Relaxed structures: MgVO3

The amount of Sb in MgVO3 was varied, by putting it in place of one Mg atom in cells of 40 and 20 atoms. In each cell the atoms and the lattice relaxed.

Sb substituting for Mg in MgVO3 (Cmcm), 12.5% Sb, spin-polarized, relaxed in PBEsol:
40
Lattice="-5.2476 -0.2 -5.2161 5.2476 0.2 -5.2161 -0.3921 -10.2005 5.2161" pbc="T T T"
O -1.226 -0.112 -7.848
O 1.574 0.042 -7.822
O -0.097 -2.779 -6.671
V -0.375 -4.416 -6.547
Mg 0.18 -0.824 -6.543
O 0.838 -5.1 -5.211
O -1.682 -5.033 -5.173
O -3.673 -0.158 -5.232
O 1.546 -0.023 -5.225
O 4.021 0.088 -5.205
Mg -0.264 -9.448 -3.919
O -0.41 -7.474 -3.919
V -0.393 -5.819 -3.919
Mg 2.222 -4.251 -3.919
Sb -3.111 -3.914 -3.919
O -1.872 -2.267 -3.919
O 2.66 -2.343 -3.919
V 2.788 -0.695 -3.919
V -2.309 -0.631 -3.919
O -1.682 -5.033 -2.664
O -4.448 -5.427 -2.601
O 0.838 -5.1 -2.626
O 3.594 -4.982 -2.586
O 1.546 -0.023 -2.612
V -2.877 -9.594 -1.356
O -2.968 -7.947 -1.424
V 2.371 -9.394 -1.266
Mg -2.988 -6.005 -1.335
Mg 2.26 -5.805 -1.286
V -0.375 -4.416 -1.29
Mg 0.18 -0.824 -1.295
O 2.28 -7.747 -1.198
O -0.097 -2.779 -1.167
O -1.56 -10.105 -0.049
O -1.654 -5.182 -0.036
O 0.8 -5.227 -0.021
Mg -0.188 -9.431 1.297
O -0.416 -7.526 1.297
V -0.423 -5.888 1.297
O -1.561 -10.105 2.644

Sb substituting for Mg in MgVO3 (Cmcm), 25% Sb, spin-polarized, relaxed in r2SCAN:
20
Lattice="-5.2557 -0.2118 0.0343 -2.4252 4.9657 -0.1072 0.0661 0.2572 -10.3372" pbc="T T T"
O -1.35 0.51 -10.158
O -3.984 0.765 -10.241
O -5.85 3.149 -10.168
V -5.14 4.554 -9.136
Sb -5.388 1.543 -9.036
O -3.839 4.555 -7.71
O -6.297 4.89 -7.71
O -2.314 2.141 -6.489
Mg -2.309 4.108 -6.497
V -2.506 0.489 -6.342
O -6.154 4.724 -5.135
O -3.654 4.811 -5.125
O -4.922 2.433 -3.818
V -4.893 4.079 -3.823
Mg -5.15 0.496 -3.739
O -6.188 4.743 -2.521
O -1.277 0.012 -2.421
O -2.728 2.4 -1.65
V -2.62 0.812 -1.31
Mg -2.236 4.232 -1.176

Sb substituting for Mg in MgVO3 (Cmcm), 25% Sb, spin-polarized, relaxed in PBEsol:
20
Lattice="-5.2395 -0.2276 0.0284 -2.4022 4.9474 -0.0954 0.0567 0.2293 -10.2518" pbc="T T T"
O -1.351 0.439 -10.069
O -3.962 0.751 -10.128
O -5.909 3.13 -10.065
V -5.118 4.487 -9.074
Sb -5.371 1.538 -8.894
O -3.829 4.484 -7.652
O -6.276 4.849 -7.653
O -2.258 2.102 -6.501
Mg -2.285 4.064 -6.438
V -2.494 0.455 -6.329
O -6.118 4.706 -5.103
O -3.637 4.785 -5.09
O -4.91 2.414 -3.801
V -4.872 4.06 -3.785
Mg -5.141 0.48 -3.703
O -6.154 4.704 -2.48
O -3.683 4.929 -2.502
O -2.698 2.37 -1.637
V -2.602 0.782 -1.279
Mg -2.22 4.198 -1.109
